Relaxed structures: AlGaO3

One point defect at a time was put into AlGaO3: Al vacancy; Ga-on-Al antisite; Al-on-Ga antisite. The perfect cell has 40 atoms. Its lattice was held, and the atoms relaxed.

AlGaO3 (R3c), relaxed in r2SCAN+D4:
{"group": "R3c", "cell": {"a": 4.862, "c": 13.148}, "sites": [["Al", "6a", 0, 0, 0.3505], ["Ga", "6a", 0, 0, 0.1419], ["O", "18b", 0.0379, 0.3532, 0.4192]]}

A neutral Al vacancy in AlGaO3 (R3c), 40-atom cell, spin-polarized, relaxed in r2SCAN:
{"group": "R3", "cell": {"a": 9.746, "c": 13.186}, "sites": [["Al", "3a", 0, 0, 0.148], ["Al", "9b", 0.0013, 0.5008, 0.1472], ["Al", "9b", 0.0017, 0.5025, 0.6497], ["Ga", "3a", 0, 0, 0.3574], ["Ga", "3a", 0, 0, 0.8323], ["Ga", "9b", 0.0067, 0.5, 0.8574], ["Ga", "9b", 0.0074, 0.5001, 0.3598], ["O", "9b", 0.0156, 0.3398, 0.5852], ["O", "9b", 0.0176, 0.6773, 0.0784], ["O", "9b", 0.019, 0.1765, 0.0808], ["O", "9b", 0.0215, 0.8199, 0.5795], ["O", "9b", 0.1558, 0.6769, 0.5792], ["O", "9b", 0.1561, 0.145, 0.2478], ["O", "9b", 0.1625, 0.4834, 0.0851], ["O", "9b", 0.1675, 0.01, 0.7541]]}

A neutral Al vacancy in AlGaO3 (R3c), 40-atom cell, spin-polarized, relaxed in LDA:
{"group": "R3", "cell": {"a": 9.68, "c": 13.069}, "sites": [["Al", "3a", 0, 0, 0.1469], ["Al", "9b", 0.0021, 0.5017, 0.6496], ["Al", "9b", 0.0049, 0.5045, 0.1493], ["Ga", "3a", 0, 0, 0.3571], ["Ga", "3a", 0, 0, 0.84], ["Ga", "9b", 0.0035, 0.5006, 0.8588], ["Ga", "9b", 0.0098, 0.504, 0.358], ["O", "9b", 0.0165, 0.3394, 0.584], ["O", "9b", 0.0177, 0.1771, 0.08], ["O", "9b", 0.0188, 0.6776, 0.0781], ["O", "9b", 0.0201, 0.8257, 0.5801], ["O", "9b", 0.1565, 0.1449, 0.2467], ["O", "9b", 0.1575, 0.6749, 0.5784], ["O", "9b", 0.1609, 0.4822, 0.0825], ["O", "9b", 0.168, 0.0093, 0.7567]]}

A neutral Al vacancy in AlGaO3 (R3c), 40-atom cell, spin-polarized, relaxed in r2SCAN+D4:
{"group": "R3", "cell": {"a": 9.723, "c": 13.148}, "sites": [["Al", "3a", 0, 0, 0.1479], ["Al", "9b", 0.0014, 0.5008, 0.1474], ["Al", "9b", 0.0017, 0.5024, 0.6497], ["Ga", "3a", 0, 0, 0.3574], ["Ga", "3a", 0, 0, 0.8328], ["Ga", "9b", 0.0064, 0.4999, 0.8576], ["Ga", "9b", 0.0075, 0.5003, 0.3599], ["O", "9b", 0.0158, 0.34, 0.585], ["O", "9b", 0.0177, 0.6773, 0.0785], ["O", "9b", 0.0189, 0.1764, 0.0807], ["O", "9b", 0.0213, 0.8207, 0.5798], ["O", "9b", 0.1559, 0.6769, 0.5791], ["O", "9b", 0.1562, 0.145, 0.2477], ["O", "9b", 0.1624, 0.4833, 0.085], ["O", "9b", 0.1675, 0.0103, 0.7538]]}

A neutral Ga-on-Al antisite in AlGaO3 (R3c), 40-atom cell, relaxed in r2SCAN:
{"group": "R3", "cell": {"a": 9.746, "c": 13.186}, "sites": [["Al", "3a", 0, 0, 0.1498], ["Al", "9b", 0.1664, 0.8328, 0.4827], ["Al", "9b", 0.1665, 0.8331, 0.9826], ["Ga", "3a", 0, 0, 0.3582], ["Ga", "3a", 0, 0, 0.6461], ["Ga", "3a", 0, 0, 0.8576], ["Ga", "9b", 0.0022, 0.5005, 0.8573], ["Ga", "9b", 0.1675, 0.8325, 0.6914], ["O", "9b", 0.0185, 0.3414, 0.5817], ["O", "9b", 0.0186, 0.6766, 0.0803], ["O", "9b", 0.0189, 0.8364, 0.5795], ["O", "9b", 0.0196, 0.1765, 0.0811], ["O", "9b", 0.1566, 0.1469, 0.2474], ["O", "9b", 0.1581, 0.4813, 0.0812], ["O", "9b", 0.1583, 0.6762, 0.5812], ["O", "9b", 0.1586, 0.007, 0.7498]]}

A neutral Ga-on-Al antisite in AlGaO3 (R3c), 40-atom cell, relaxed in LDA:
{"group": "R3", "cell": {"a": 9.68, "c": 13.069}, "sites": [["Al", "3a", 0, 0, 0.1498], ["Al", "9b", 0.1665, 0.8329, 0.4827], ["Al", "9b", 0.1666, 0.8332, 0.9826], ["Ga", "3a", 0, 0, 0.3586], ["Ga", "3a", 0, 0, 0.6458], ["Ga", "3a", 0, 0, 0.8579], ["Ga", "9b", 0.0023, 0.5005, 0.8577], ["Ga", "9b", 0.1674, 0.8324, 0.6919], ["O", "9b", 0.0188, 0.3416, 0.5815], ["O", "9b", 0.0191, 0.6769, 0.0802], ["O", "9b", 0.0192, 0.8364, 0.5795], ["O", "9b", 0.0199, 0.1767, 0.0809], ["O", "9b", 0.1564, 0.1465, 0.2473], ["O", "9b", 0.1579, 0.481, 0.0811], ["O", "9b", 0.1582, 0.6765, 0.581], ["O", "9b", 0.1582, 0.0069, 0.7497]]}

A neutral Ga-on-Al antisite in AlGaO3 (R3c), 40-atom cell, relaxed in r2SCAN+D4:
{"group": "R3", "cell": {"a": 9.723, "c": 13.148}, "sites": [["Al", "3a", 0, 0, 0.1498], ["Al", "9b", 0.1664, 0.8328, 0.4827], ["Al", "9b", 0.1665, 0.8331, 0.9826], ["Ga", "3a", 0, 0, 0.3582], ["Ga", "3a", 0, 0, 0.6461], ["Ga", "3a", 0, 0, 0.8576], ["Ga", "9b", 0.0023, 0.5005, 0.8573], ["Ga", "9b", 0.1675, 0.8325, 0.6915], ["O", "9b", 0.0185, 0.3415, 0.5817], ["O", "9b", 0.0187, 0.6766, 0.0803], ["O", "9b", 0.0189, 0.8364, 0.5794], ["O", "9b", 0.0197, 0.1765, 0.0811], ["O", "9b", 0.1567, 0.1468, 0.2474], ["O", "9b", 0.158, 0.4813, 0.0812], ["O", "9b", 0.1582, 0.6762, 0.5811], ["O", "9b", 0.1586, 0.007, 0.7498]]}

A neutral Al-on-Ga antisite in AlGaO3 (R3c), 40-atom cell, relaxed in r2SCAN:
{"group": "R3", "cell": {"a": 9.746, "c": 13.186}, "sites": [["Al", "3a", 0, 0, 0.1498], ["Al", "3a", 0, 0, 0.6486], ["Al", "3a", 0, 0, 0.8527], ["Al", "9b", 0.0023, 0.5017, 0.6486], ["Al", "9b", 0.1672, 0.8321, 0.4831], ["Ga", "3a", 0, 0, 0.3585], ["Ga", "9b", 0.0002, 0.4998, 0.8576], ["Ga", "9b", 0.1662, 0.3335, 0.6913], ["O", "9b", 0.0183, 0.6767, 0.0804], ["O", "9b", 0.0188, 0.1769, 0.0815], ["O", "9b", 0.0189, 0.3414, 0.5817], ["O", "9b", 0.0191, 0.8415, 0.5812], ["O", "9b", 0.1533, 0.0073, 0.7496], ["O", "9b", 0.157, 0.4809, 0.0812], ["O", "9b", 0.1575, 0.148, 0.2476], ["O", "9b", 0.1639, 0.6761, 0.5795]]}

A neutral Al-on-Ga antisite in AlGaO3 (R3c), 40-atom cell, relaxed in LDA:
{"group": "R3", "cell": {"a": 9.68, "c": 13.069}, "sites": [["Al", "3a", 0, 0, 0.1498], ["Al", "3a", 0, 0, 0.6485], ["Al", "3a", 0, 0, 0.853], ["Al", "9b", 0.0022, 0.5017, 0.6487], ["Al", "9b", 0.1672, 0.8322, 0.4831], ["Ga", "3a", 0, 0, 0.3589], ["Ga", "9b", 0.0002, 0.4998, 0.8581], ["Ga", "9b", 0.1662, 0.3336, 0.6917], ["O", "9b", 0.0186, 0.6769, 0.0803], ["O", "9b", 0.0192, 0.1771, 0.0814], ["O", "9b", 0.0192, 0.3415, 0.5815], ["O", "9b", 0.0194, 0.8416, 0.581], ["O", "9b", 0.153, 0.0072, 0.7495], ["O", "9b", 0.1569, 0.4805, 0.081], ["O", "9b", 0.1572, 0.1477, 0.2474], ["O", "9b", 0.1637, 0.6763, 0.5795]]}

A neutral Al-on-Ga antisite in AlGaO3 (R3c), 40-atom cell, relaxed in r2SCAN+D4:
{"group": "R3", "cell": {"a": 9.723, "c": 13.148}, "sites": [["Al", "3a", 0, 0, 0.1498], ["Al", "3a", 0, 0, 0.6486], ["Al", "3a", 0, 0, 0.8527], ["Al", "9b", 0.0023, 0.5017, 0.6486], ["Al", "9b", 0.1672, 0.8321, 0.4831], ["Ga", "3a", 0, 0, 0.3586], ["Ga", "9b", 0.0002, 0.4998, 0.8577], ["Ga", "9b", 0.1662, 0.3335, 0.6914], ["O", "9b", 0.0184, 0.6767, 0.0804], ["O", "9b", 0.0189, 0.1769, 0.0815], ["O", "9b", 0.0189, 0.3415, 0.5817], ["O", "9b", 0.0191, 0.8415, 0.5811], ["O", "9b", 0.1533, 0.0073, 0.7496], ["O", "9b", 0.1569, 0.4808, 0.0812], ["O", "9b", 0.1575, 0.148, 0.2476], ["O", "9b", 0.1638, 0.676, 0.5795]]}
